Relaxed structures: Sc4S5Se

The amount of Ca in Sc4S5Se was varied, by putting it in place of one Sc atom (next to 5 S and 1 Se) in cells of 60, 40 and 20 atoms. In each cell the atoms and the lattice relaxed.

Sc4S5Se (C2/m), relaxed in PBEsol (our DFT code):
{"group": "C2/m", "cell": {"a": 15.977, "b": 3.681, "c": 7.557, "beta": 105.73}, "sites": [["S", "2c", 0, 0, 0.5], ["S", "4i", 0.1609, 0.5, 0.8641], ["S", "4i", 0.1637, 0.5, 0.3295], ["Sc", "4i", 0.0056, 0.5, 0.2703], ["Sc", "4i", 0.181, 0, 0.1173], ["Se", "2a", 0, 0, 0]]}

Sc4S5Se (C2/m), relaxed in N12 (VASP):
{"group": "C2/m", "cell": {"a": 15.899, "b": 3.661, "c": 7.565, "beta": 105.03}, "sites": [["S", "2c", 0, 0, 0.5], ["S", "4i", 0.161, 0.5, 0.323], ["S", "4i", 0.1615, 0.5, 0.865], ["Sc", "4i", 0.0045, 0.5, 0.2701], ["Sc", "4i", 0.1808, 0, 0.1156], ["Se", "2a", 0, 0, 0]]}

Ca substituting for Sc (next to 5 S and 1 Se) in Sc4S5Se (C2/m), 4.17% Ca, relaxed in PBEsol (our DFT code):
60
Lattice="5.9247 -5.5511 7.1055 -5.9247 -5.5511 -7.1055 10.1444 5.5511 -7.334" pbc="T T T"
Sc 2.514 -1.853 -9.202
Sc 7.456 -1.856 -8.318
S 4.948 -1.837 -8.34
Sc 7.456 1.856 -8.318
Sc -0.567 -3.706 -7.949
Se 10.118 -1.834 -7.36
Se 10.118 1.834 -7.36
Se 10.132 -5.551 -7.308
Se 2.131 -3.689 -7.23
Sc 4.787 -3.698 -6.513
S 7.264 -3.673 -6.46
Sc 4.79 0 -6.492
S 7.278 0 -6.492
S 7.264 3.673 -6.46
S -0.542 -5.551 -6.16
S -0.739 -1.845 -6.114
Ca -3.182 -5.551 -5.871
Sc 9.61 -3.685 -5.399
Sc 9.613 0 -5.395
Sc 9.61 3.685 -5.399
Sc 1.693 -1.849 -5.252
Sc 1.772 -5.551 -5.236
S 4.203 -5.551 -4.929
S 4.126 -1.852 -4.934
S 12.003 0 -4.901
S 4.126 1.852 -4.934
S 11.911 -3.443 -4.758
S 11.911 3.443 -4.758
S 8.945 -5.551 -3.774
S 8.879 -1.834 -3.779
S 8.879 1.834 -3.779
S 1.195 -7.405 -3.572
S 1.195 -3.697 -3.572
S 1.204 0 -3.564
S -1.904 -5.551 -2.513
S 6.017 -7.396 -2.414
S 6.017 -3.707 -2.414
S -1.841 -1.83 -2.432
S 6.008 0 -2.425
Sc 8.438 -3.698 -2.097
Sc 8.438 0 -2.09
Sc 0.504 -5.551 -1.964
Sc 0.575 -9.257 -1.906
Sc 0.575 -1.845 -1.906
S 10.873 -3.714 -1.234
S 10.888 0 -1.239
Sc 13.417 0 -1.142
S 2.884 -9.207 -0.882
S 2.859 -5.551 -0.928
Sc 5.353 -5.551 -0.85
S 2.884 -1.895 -0.882
Sc 5.358 -1.845 -0.844
Se 8.033 -5.551 -0.118
Se 8.056 -1.862 -0.125
Sc 10.712 -1.853 0.592
Sc 2.653 -7.381 0.905
Sc 2.653 -3.721 0.905
S 5.185 -3.707 0.991
Sc 7.618 -3.702 1.853
S 4.084 -3.721 4.673

Ca substituting for Sc (next to 5 S and 1 Se) in Sc4S5Se (C2/m), 4.17% Ca, relaxed in r2SCAN (our DFT code):
60
Lattice="6.0195 -5.6283 7.2535 -6.0195 -5.6283 -7.2535 10.2052 5.6283 -7.4022" pbc="T T T"
S 0.096 -1.869 -9.664
Sc 2.532 -1.878 -9.331
S 4.976 -1.865 -8.407
Sc 7.502 -1.879 -8.346
Sc 7.502 1.879 -8.346
Sc -0.607 -3.755 -8.111
Se 10.181 -5.628 -7.382
Se 10.183 -1.86 -7.425
Se 10.183 1.86 -7.425
Se 2.117 -3.737 -7.341
Sc 4.793 -3.751 -6.566
S 7.293 -3.733 -6.487
Sc 4.794 0 -6.549
S 7.304 0 -6.505
S 7.293 3.733 -6.487
S -0.607 -5.628 -6.308
S -0.792 -1.871 -6.263
Ca -3.271 -5.628 -6.102
Sc 9.68 -3.734 -5.431
Sc 9.681 0 -5.428
Sc 9.68 3.734 -5.431
Sc 1.707 -5.628 -5.329
Sc 1.647 -1.876 -5.336
S 4.154 -5.628 -5.001
S 4.093 -1.877 -5.003
S 12.097 0 -4.983
S 12.011 -3.517 -4.854
S 12.011 3.517 -4.854
S 9.067 -5.628 -3.769
S 9.004 -1.858 -3.771
S 9.004 1.858 -3.771
S 1.134 -7.506 -3.644
S 1.134 -3.75 -3.644
S 1.145 0 -3.633
S -1.934 -5.628 -2.477
S 6.115 -3.759 -2.411
S -1.881 -1.865 -2.417
S 6.1 0 -2.424
Sc 8.551 -3.751 -2.077
Sc 8.543 0 -2.073
Sc 0.499 -5.628 -1.994
Sc 0.565 -9.385 -1.94
Sc 0.565 -1.872 -1.94
S 10.996 -3.763 -1.153
S 11.003 0 -1.157
S 2.891 -5.628 -0.954
Sc 13.546 0 -1.048
S 2.916 -9.313 -0.94
Sc 5.407 -5.628 -0.862
S 2.916 -1.944 -0.94
Sc 5.413 -1.873 -0.857
Se 8.111 -5.628 -0.076
Se 8.137 -1.891 -0.087
Sc 10.813 -1.877 0.687
Sc 2.678 -7.487 0.892
Sc 2.678 -3.77 0.892
S 5.227 -3.758 0.991
Sc 7.666 -3.752 1.918
S 10.112 -3.751 2.25
S 4.139 -3.763 4.836

Ca substituting for Sc (next to 5 S and 1 Se) in Sc4S5Se (C2/m), 4.17% Ca, relaxed in HSE06 (our DFT code):
60
Lattice="6.0197 -5.6132 7.2933 -6.0197 -5.6132 -7.2933 10.1771 5.6132 -7.4194" pbc="T T T"
S 0.103 -1.864 -9.701
Sc 2.53 -1.872 -9.362
S 4.956 -1.859 -8.413
Sc 7.486 -1.875 -8.358
Sc 7.486 1.875 -8.358
Sc -0.609 -3.744 -8.157
Se 10.149 -5.613 -7.402
Se 2.103 -3.727 -7.37
Se 10.155 -1.854 -7.441
Se 10.155 1.854 -7.441
Sc 4.767 -3.74 -6.58
Sc 4.766 0 -6.56
S 7.274 -3.724 -6.509
S 7.285 0 -6.524
S 7.274 3.724 -6.509
S -0.614 -5.613 -6.356
S -0.799 -1.865 -6.315
Ca -3.278 -5.613 -6.145
Sc 1.685 -5.613 -5.355
Sc 9.65 -3.724 -5.441
Sc 1.621 -1.871 -5.361
Sc 9.652 0 -5.437
Sc 9.65 3.724 -5.441
S 4.121 -5.613 -5.022
S 4.057 -1.873 -5.024
S 12.062 0 -5.004
S 11.974 -3.508 -4.874
S 11.974 3.508 -4.874
S 9.056 -5.613 -3.768
S 8.991 -1.852 -3.771
S 8.991 1.852 -3.771
S 1.114 -7.485 -3.663
S 1.114 -3.741 -3.663
S 1.126 0 -3.651
S -1.925 -5.613 -2.467
S -1.873 -9.364 -2.414
S 6.123 -3.749 -2.408
S -1.873 -1.863 -2.414
S 6.106 0 -2.422
Sc 8.55 -3.741 -2.069
Sc 8.537 0 -2.065
Sc 0.503 -5.613 -2.001
Sc 0.567 -9.36 -1.947
Sc 0.567 -1.867 -1.947
S 10.976 -3.754 -1.119
S 10.982 0 -1.125
Sc 13.53 0 -1.027
S 2.907 -9.282 -0.939
S 2.881 -5.613 -0.948
Sc 5.405 -5.613 -0.869
S 2.907 -1.944 -0.939
Sc 5.411 -1.869 -0.864
Se 8.097 -5.613 -0.065
Se 8.123 -1.887 -0.077
Sc 10.787 -1.873 0.714
Sc 2.667 -7.467 0.893
Sc 2.667 -3.759 0.893
S 5.221 -3.748 0.979
Sc 7.641 -3.742 1.933
S 10.076 -3.741 2.269

Ca substituting for Sc (next to 5 S and 1 Se) in Sc4S5Se (C2/m), 6.25% Ca, relaxed in PBEsol (our DFT code):
40
Lattice="5.9229 1.8513 7.0732 -8.0586 5.5632 0.1338 -2.1356 -7.4206 7.213" pbc="T T T"
Se -0.022 -0.003 0.024
S -2.89 1.858 0.998
Sc -0.492 -1.879 1.948
Sc -0.488 1.875 1.946
S -6.225 3.45 2.63
S -1.096 -0.004 3.588
S -1.133 3.73 3.596
S -4.101 -1.861 4.824
S -4.077 1.84 4.828
S -4.071 5.572 4.815
Sc -1.685 -1.86 5.236
Sc -1.66 1.855 5.243
S 0.722 -1.851 6.158
S 0.741 1.852 6.162
Sc 3.256 1.857 6.237
S -7.302 0.053 6.342
Sc -4.831 3.707 6.329
Sc -4.828 -3.71 6.385
Sc -4.82 -0.006 6.38
Se -2.123 -3.705 7.195
Se -2.121 0.004 7.186
Se -2.162 3.692 7.188
Sc 0.543 -3.687 8.014
Sc 0.545 0.002 7.97
S 3.041 -0.02 8.035
Sc 0.522 3.678 8.013
S -4.823 -1.851 8.164
S -4.998 1.864 8.187
Ca -7.457 -1.86 8.443
Sc -2.54 -1.856 9.181
Sc -2.614 1.841 9.157
S -0.197 1.804 9.547
S -0.119 -1.806 9.56
S -0.292 -5.305 9.705
S 4.769 -1.884 10.662
S -3.174 -0.004 10.827
S 1.878 -3.713 11.939
Sc -3.764 -1.852 12.492
Sc -3.745 1.844 12.501
S -1.397 -1.923 13.417

Ca substituting for Sc (next to 5 S and 1 Se) in Sc4S5Se (C2/m), 6.25% Ca, relaxed in r2SCAN (our DFT code):
40
Lattice="6.0135 1.8769 7.2208 -8.1336 5.6406 0.096 -2.118 -7.5212 7.321" pbc="T T T"
Se -0.029 -0.003 0.021
S -2.92 1.885 0.996
Sc -0.498 -1.905 1.978
Sc -0.495 1.902 1.976
S -6.286 3.517 2.595
S -1.082 -0.002 3.645
S -1.12 3.782 3.653
S -4.09 -1.883 4.923
S -4.069 1.873 4.93
S -4.065 5.647 4.921
Sc -1.654 -1.884 5.318
Sc -1.631 1.881 5.325
S 0.775 -1.872 6.277
S 0.788 1.874 6.283
S -7.327 0.07 6.401
Sc 3.325 1.882 6.372
Sc -4.833 3.761 6.434
Sc -4.832 -3.761 6.477
Sc -4.825 -0.003 6.473
Se -2.104 -3.756 7.299
Se -2.101 0.009 7.292
Se -2.142 3.743 7.298
Sc 0.58 -3.739 8.143
Sc 0.584 0.001 8.106
Sc 0.562 3.731 8.142
S 3.1 -0.017 8.189
S -4.843 -1.875 8.272
S -5.014 1.887 8.299
Ca -7.502 -1.884 8.492
Sc -2.55 -1.878 9.31
Sc -2.61 1.868 9.296
S -0.108 -1.837 9.679
S -0.174 1.834 9.671
S -0.262 -5.4 9.816
S 4.872 -1.908 10.865
S -3.154 -0.002 10.989
S 1.974 -3.764 12.183
Sc -3.721 -1.876 12.68
Sc -3.702 1.872 12.69
S -1.33 -1.962 13.624

Ca substituting for Sc (next to 5 S and 1 Se) in Sc4S5Se (C2/m), 12.5% Ca, relaxed in PBEsol (our DFT code):
20
Lattice="-0.0751 7.5521 -0.0252 2.6113 0.0037 -6.6711 -8.3695 -1.8071 0.5701" pbc="T T T"
Se -5.756 1.964 -6.098
S -0.342 5.676 -6.082
S -0.358 1.919 -5.978
Sc -2.863 1.951 -4.966
Ca -2.895 5.732 -4.976
Sc -6.495 3.856 -4.365
Sc -6.436 0.087 -4.342
S -4.103 0.194 -3.507
S -4.156 3.707 -3.538
S 1.157 3.779 -3.392
S -7.13 5.748 -2.788
S -1.711 1.917 -2.522
S -1.772 5.674 -2.431
Sc -7.674 0.085 -1.181
Sc -3.006 3.778 -1.173
Sc -7.735 3.854 -1.2
Sc -2.927 0.04 -1.145
S -5.393 0.192 -0.21
S -5.455 3.705 -0.219
Se -0.021 0.013 -0.009

Ca substituting for Sc (next to 5 S and 1 Se) in Sc4S5Se (C2/m), 12.5% Ca, relaxed in N12 (VASP):
20
Lattice="-0.0724 7.5123 -0.024 2.6036 0.0035 -6.6499 -8.3387 -1.8001 0.5706" pbc="T T T"
Se -5.74 1.952 -6.079
S -0.323 5.644 -6.076
S -0.341 1.909 -5.976
Ca -2.858 5.696 -4.95
Sc -2.843 1.935 -4.945
Sc -6.409 0.087 -4.318
Sc -6.47 3.834 -4.343
S -4.083 0.19 -3.51
S -4.14 3.683 -3.542
S 1.155 3.76 -3.38
S -7.036 -1.796 -2.754
S -1.703 1.907 -2.493
S -1.761 5.642 -2.403
Sc -7.639 0.084 -1.178
Sc -7.703 3.832 -1.197
Sc -3.013 3.758 -1.178
Sc -2.925 0.042 -1.145
S -5.383 0.189 -0.193
S -5.448 3.679 -0.203
Se -0.015 0.015 -0.005

Ca substituting for Sc (next to 5 S and 1 Se) in Sc4S5Se (C2/m), 12.5% Ca, relaxed in r2SCAN (our DFT code):
20
Lattice="-0.0677 7.6303 -0.0224 2.6402 0.0038 -6.746 -8.478 -1.8348 0.5702" pbc="T T T"
Se -5.832 -1.816 -6.173
Se -5.831 1.975 -6.172
S -0.332 5.736 -6.156
S -0.354 1.935 -6.06
Sc -2.893 1.963 -5.021
Ca -2.908 5.783 -5.024
Sc -6.524 0.08 -4.397
Sc -6.576 3.886 -4.421
S -4.162 0.186 -3.566
S -4.208 3.743 -3.593
S 1.173 3.819 -3.429
S -7.22 5.798 -2.823
S -1.733 1.932 -2.534
S -1.785 5.734 -2.446
Sc -2.987 0.037 -1.169
Sc -7.775 0.078 -1.202
Sc -3.061 3.818 -1.196
Sc -7.832 3.884 -1.215
S -5.477 0.184 -0.206
S -5.531 3.74 -0.215

Ca substituting for Sc (next to 5 S and 1 Se) in Sc4S5Se (C2/m), 12.5% Ca, relaxed in HSE06 (our DFT code):
20
Lattice="0.0119 7.6044 0.0086 2.6426 0.0039 -6.7507 -8.4774 -1.9144 0.5739" pbc="T T T"
Se -5.802 1.882 -6.161
S -0.321 1.903 -6.061
S -0.264 5.699 -6.138
Sc -2.857 1.898 -5.009
Ca -2.831 5.695 -4.998
Sc -6.502 -0.001 -4.381
Sc -6.516 3.789 -4.396
S -4.142 0.13 -3.569
S -4.149 3.657 -3.578
S 1.204 3.806 -3.42
S -7.135 5.692 -2.789
S -1.709 1.903 -2.517
S -1.721 5.694 -2.417
Sc -7.751 -0.006 -1.196
Sc -2.971 0.012 -1.164
Sc -7.77 3.786 -1.192
Sc -3.006 3.778 -1.173
S -5.465 0.128 -0.189
S -5.477 3.654 -0.185
Se 0 0.012 -0.002
